Relaxed structures: Sc5AgSe8

In Sc5AgSe8, one Sc atom in 10 (4-fold site) was replaced by Al, Zr or Lu. All runs used one cell of 28 atoms, in which the atoms and the lattice relaxed.

Sc5AgSe8 (I-4m2), relaxed in PBEsol (VASP):
{"group": "I-4m2", "cell": {"a": 7.871, "c": 11.116}, "sites": [["Ag", "2a", 0, 0, 0], ["Sc", "2c", 0, 0.5, 0.25], ["Sc", "8i", 0, 0.2603, 0.6301], ["Se", "8i", 0, 0.2337, 0.3828], ["Se", "8i", 0, 0.2659, 0.8672]]}

Sc5AgSe8 (I-4m2), relaxed in r2SCAN (VASP):
{"group": "I-4m2", "cell": {"a": 7.955, "c": 11.241}, "sites": [["Ag", "2a", 0, 0, 0], ["Sc", "2c", 0, 0.5, 0.25], ["Sc", "8i", 0, 0.2602, 0.63], ["Se", "8i", 0, 0.2344, 0.3826], ["Se", "8i", 0, 0.2675, 0.8664]]}

Al substituting for Sc (4-fold site) in Sc5AgSe8 (I-4m2), 1 in 10, relaxed in PBEsol (VASP):
{"group": "P-4m2", "cell": {"a": 7.82, "c": 11.08}, "sites": [["Ag", "2g", 0, 0.5, 0.25], ["Al", "1b", 0.5, 0.5, 0], ["Sc", "1d", 0, 0, 0.5], ["Sc", "4j", 0, 0.2423, 0.8833], ["Sc", "4k", 0.2625, 0.5, 0.6229], ["Se", "4j", 0, 0.2331, 0.1186], ["Se", "4j", 0, 0.2665, 0.6358], ["Se", "4k", 0.2449, 0.5, 0.8733], ["Se", "4k", 0.2638, 0.5, 0.3846]]}

Al substituting for Sc (4-fold site) in Sc5AgSe8 (I-4m2), 1 in 10, relaxed in r2SCAN (VASP):
{"group": "P-4m2", "cell": {"a": 7.898, "c": 11.192}, "sites": [["Ag", "2g", 0, 0.5, 0.2497], ["Al", "1b", 0.5, 0.5, 0], ["Sc", "1d", 0, 0, 0.5], ["Sc", "4j", 0, 0.2425, 0.8834], ["Sc", "4k", 0.2625, 0.5, 0.6231], ["Se", "4j", 0, 0.2316, 0.1179], ["Se", "4j", 0, 0.2661, 0.6356], ["Se", "4k", 0.2468, 0.5, 0.8744], ["Se", "4k", 0.2651, 0.5, 0.3853]]}

Zr substituting for Sc (4-fold site) in Sc5AgSe8 (I-4m2), 1 in 10, relaxed in PBEsol (VASP):
{"group": "P-4m2", "cell": {"a": 7.873, "c": 11.115}, "sites": [["Ag", "2g", 0, 0.5, 0.2511], ["Sc", "1d", 0, 0, 0.5], ["Sc", "4j", 0, 0.235, 0.8794], ["Sc", "4k", 0.2596, 0.5, 0.6171], ["Se", "4j", 0, 0.2359, 0.1168], ["Se", "4j", 0, 0.2666, 0.6335], ["Se", "4k", 0.2351, 0.5, 0.8682], ["Se", "4k", 0.2668, 0.5, 0.3814], ["Zr", "1b", 0.5, 0.5, 0]]}

Zr substituting for Sc (4-fold site) in Sc5AgSe8 (I-4m2), 1 in 10, relaxed in r2SCAN (VASP):
{"group": "P-4m2", "cell": {"a": 7.957, "c": 11.245}, "sites": [["Ag", "2g", 0, 0.5, 0.251], ["Sc", "1d", 0, 0, 0.5], ["Sc", "4j", 0, 0.2357, 0.8795], ["Sc", "4k", 0.2594, 0.5, 0.6174], ["Se", "4j", 0, 0.2341, 0.1161], ["Se", "4j", 0, 0.2659, 0.6333], ["Se", "4k", 0.2361, 0.5, 0.8683], ["Se", "4k", 0.2682, 0.5, 0.3825], ["Zr", "1b", 0.5, 0.5, 0]]}

Lu substituting for Sc (4-fold site) in Sc5AgSe8 (I-4m2), 1 in 10, relaxed in PBEsol (VASP):
{"group": "P-4m2", "cell": {"a": 7.898, "c": 11.152}, "sites": [["Ag", "2g", 0, 0.5, 0.25], ["Lu", "1b", 0.5, 0.5, 0], ["Sc", "1d", 0, 0, 0.5], ["Sc", "4j", 0, 0.2379, 0.8788], ["Sc", "4k", 0.2595, 0.5, 0.6182], ["Se", "4j", 0, 0.235, 0.1163], ["Se", "4j", 0, 0.2659, 0.6316], ["Se", "4k", 0.2269, 0.5, 0.8627], ["Se", "4k", 0.267, 0.5, 0.3818]]}

Lu substituting for Sc (4-fold site) in Sc5AgSe8 (I-4m2), 1 in 10, relaxed in r2SCAN (VASP):
{"group": "P-4m2", "cell": {"a": 7.979, "c": 11.283}, "sites": [["Ag", "2g", 0, 0.5, 0.2503], ["Lu", "1b", 0.5, 0.5, 0], ["Sc", "1d", 0, 0, 0.5], ["Sc", "4j", 0, 0.2384, 0.8787], ["Sc", "4k", 0.2592, 0.5, 0.6183], ["Se", "4j", 0, 0.2334, 0.1154], ["Se", "4j", 0, 0.2651, 0.6315], ["Se", "4k", 0.2281, 0.5, 0.8629], ["Se", "4k", 0.2684, 0.5, 0.3829]]}
